Relaxed structures: Hf2Ta3Si4

One point defect at a time was put into Hf2Ta3Si4: Si vacancy (next to 3 Hf, 1 Si and 5 Ta); Si vacancy (next to 4 Hf, 1 Si and 4 Ta). The perfect cell has 36 atoms. Its lattice was held, and the atoms relaxed.

A neutral Si vacancy (next to 3 Hf, 1 Si and 5 Ta) in Hf2Ta3Si4 (P21/c), 36-atom cell, relaxed in r2SCAN:
35
Lattice="4.6113 0 6.2854 -2.2115 6.817 6.2855 -2.2115 -6.817 6.2855" pbc="T T T"
Si -1.318 -0.865 3.982
Ta 0.027 1.218 4.738
Si 2.036 -0.222 5.383
Hf 0.021 -2.265 5.942
Hf 2.332 2.231 6.656
Si -2.414 4.274 7.104
Si 0.33 0.201 7.181
Ta 2.372 -1.213 7.832
Ta -1.072 -4.646 7.885
Ta -1.073 2.212 7.883
Si 0.906 -3.166 8.515
Si 0.961 3.635 8.517
Si 3.706 0.872 8.605
Hf -1.072 -1.184 9.018
Hf -1.058 5.657 9.063
Ta -3.304 -3.406 9.407
Ta 3.499 -3.422 9.44
Hf 1.266 -5.638 9.818
Hf 1.232 1.151 9.794
Si -3.514 -0.877 10.224
Si -0.756 -3.629 10.313
Si -0.756 3.189 10.345
Ta 1.258 -2.203 10.97
Ta -2.203 1.215 11.038
Ta 1.26 4.624 10.969
Si -0.176 -0.232 11.656
Si 2.608 2.554 11.742
Si 2.591 -4.174 11.863
Hf -2.147 -2.251 12.186
Ta -4.417 -0.003 12.557
Ta 2.391 0.016 12.563
Hf 0.146 2.253 12.946
Si -1.813 0.222 13.507
Ta 0.227 -1.252 14.064
Si 1.515 0.848 14.889

A neutral Si vacancy (next to 3 Hf, 1 Si and 5 Ta) in Hf2Ta3Si4 (P21/c), 36-atom cell, relaxed in PBEsol:
35
Lattice="4.5905 0 6.2536 -2.2053 6.7913 6.2565 -2.2053 -6.7913 6.2565" pbc="T T T"
Si -1.308 -0.867 3.967
Ta 0.026 1.213 4.715
Si 2.03 -0.22 5.353
Hf 0.019 -2.259 5.919
Hf 2.315 2.225 6.621
Si -2.402 4.263 7.076
Si 0.324 0.2 7.151
Ta 2.36 -1.209 7.793
Ta -1.072 2.202 7.847
Ta -1.071 -4.624 7.85
Si 0.906 -3.156 8.474
Si 0.954 3.622 8.472
Si 3.684 0.872 8.557
Hf -1.07 -1.181 8.975
Hf -1.052 5.639 9.024
Ta -3.293 -3.392 9.359
Ta 3.481 -3.409 9.394
Hf 1.219 1.145 9.742
Hf 1.255 -5.618 9.771
Si -3.499 -0.878 10.18
Si -0.758 -3.613 10.271
Si -0.762 3.179 10.3
Ta 1.249 -2.192 10.926
Ta 1.251 4.606 10.916
Ta -2.201 1.213 10.989
Si -0.18 -0.228 11.595
Si 2.588 2.538 11.678
Si 2.571 -4.161 11.804
Hf -2.141 -2.244 12.133
Ta -4.403 -0.002 12.499
Ta 2.377 0.011 12.503
Hf 0.136 2.249 12.88
Si -1.812 0.221 13.448
Ta 0.227 -1.254 13.99
Si 1.496 0.85 14.813

A neutral Si vacancy (next to 4 Hf, 1 Si and 4 Ta) in Hf2Ta3Si4 (P21/c), 36-atom cell, relaxed in r2SCAN:
35
Lattice="4.6113 0 6.2854 -2.2115 6.817 6.2855 -2.2115 -6.817 6.2855" pbc="T T T"
Si -1.3 -0.862 3.95
Ta 0.03 1.215 4.742
Si 2.025 -0.238 5.382
Hf 0.052 -2.263 5.905
Ta -2.208 -0.001 6.286
Ta 4.57 0.004 6.273
Hf 2.342 2.241 6.659
Si -2.426 -2.568 7.115
Si -2.403 4.291 7.097
Si 0.354 0.219 7.182
Ta 2.348 -1.22 7.836
Ta -1.034 -4.699 7.854
Ta -1.078 2.184 7.883
Si 0.941 -3.229 8.521
Si 0.913 3.666 8.49
Si 3.719 0.855 8.602
Hf -1.044 -1.161 9.042
Hf -1.023 5.697 9.009
Ta -3.307 3.406 9.435
Hf 1.232 1.153 9.811
Hf 1.25 -5.633 9.873
Si -0.754 -3.628 10.325
Si -3.513 -0.856 10.268
Si -0.745 3.189 10.31
Ta 1.263 -2.193 10.964
Ta 1.256 4.619 10.96
Ta -2.163 1.207 11.05
Si -0.203 -0.212 11.726
Si 2.618 -4.276 11.766
Si 2.612 2.558 11.755
Hf -2.146 -2.229 12.203
Hf 0.162 2.265 12.937
Ta 0.134 -1.188 14.105
Si 1.478 0.862 14.915
Ta 1.292 -3.399 15.702

A neutral Si vacancy (next to 4 Hf, 1 Si and 4 Ta) in Hf2Ta3Si4 (P21/c), 36-atom cell, relaxed in PBEsol:
35
Lattice="4.5905 0 6.2536 -2.2053 6.7913 6.2565 -2.2053 -6.7913 6.2565" pbc="T T T"
Si -1.289 -0.864 3.937
Ta 0.029 1.213 4.721
Si 2.019 -0.236 5.351
Hf 0.052 -2.257 5.882
Ta 4.555 0.003 6.242
Ta -2.202 -0.002 6.258
Hf 2.327 2.235 6.622
Si -2.415 -2.554 7.091
Si -2.391 4.278 7.07
Si 0.348 0.216 7.151
Ta -1.023 -4.691 7.812
Ta 2.337 -1.216 7.796
Ta -1.076 2.175 7.846
Si 0.91 3.647 8.449
Si 0.937 -3.213 8.477
Si 3.697 0.859 8.555
Hf -1.04 -1.152 9.005
Hf -1.015 5.681 8.966
Ta -3.298 3.394 9.39
Hf 1.235 -5.616 9.816
Hf 1.219 1.145 9.76
Si -3.498 -0.859 10.223
Si -0.759 -3.613 10.277
Si -0.752 3.178 10.266
Ta 1.252 -2.182 10.912
Ta 1.246 4.603 10.907
Ta -2.161 1.202 11.005
Si 2.596 -4.264 11.703
Si -0.205 -0.21 11.666
Si 2.589 2.542 11.693
Hf -2.139 -2.223 12.148
Hf 0.149 2.257 12.875
Ta 0.118 -1.179 14.037
Si 1.462 0.864 14.84
Ta 1.279 -3.387 15.629
